Computed properties of VMoSi4 (C2/m)

VMoSi4 was modelled from VWSi4 (C2/m; itself made from WSi2 by substitution) by replacing W by Mo.

The geometry is from r2SCAN (VASP, 500 eV cutoff) under symmetry constraints. Values from PBEsol (VASP) and the machine-learned potential SevenNet-0 follow a separate relaxation.

Computing times, on virtual CPUs of a shared Intel Xeon server
Method | k-points | One run
r2SCAN (VASP) | 13×13×7 | not given
r2SCAN (GPAW) | 13×13×7 | 8 min on 8 CPUs
PBEsol (VASP) | 13×13×7 | not given
SCAN (VASP) | 13×13×7 | not given
SevenNet-0 | n/a | under 1 s on 1 CPU
One run is the wall time to compute the 6-atom cell from scratch, at fixed geometry with those k-points, plus any analysis of its bands, orbitals and charges, which differs between methods.

The density of states is a broadened average over interpolated bands, and can be 20% or more from the value at the Fermi level itself.

Property | r2SCAN | PBEsol | SevenNet-0
Formation energy (eV/atom) | −0.422 | −0.565 | −0.500
Volume per atom (Å³) | 12.99 | 12.92 | 13.26
Bulk modulus (GPa) | n/a | n/a | 201
Density of states at E_F (states/eV per atom) | 0.33 | 0.35 | n/a

It has no band gap in r2SCAN, and the states at the Fermi level are mainly V d and Mo d.

At 0 K, SevenNet-0 finds no imaginary vibration in a supercell of 48 atoms.

The crystal is monoclinic (C2/m). Its primitive cell in JSON:
{"lattice_angstrom": [[-1.584, 4.2033, 0.0026], [1.584, 4.2033, 0.0026], [0.0, -2.3664, -5.8548]], "species": ["Si", "Si", "Si", "Si", "V", "Mo"], "fractional": [[0.6659, 0.6659, 0.8381], [0.3359, 0.3359, 0.6734], [0.6641, 0.6641, 0.3266], [0.3341, 0.3341, 0.1619], [0.0, 0.0, 0.0], [0.0, 0.0, 0.5]]}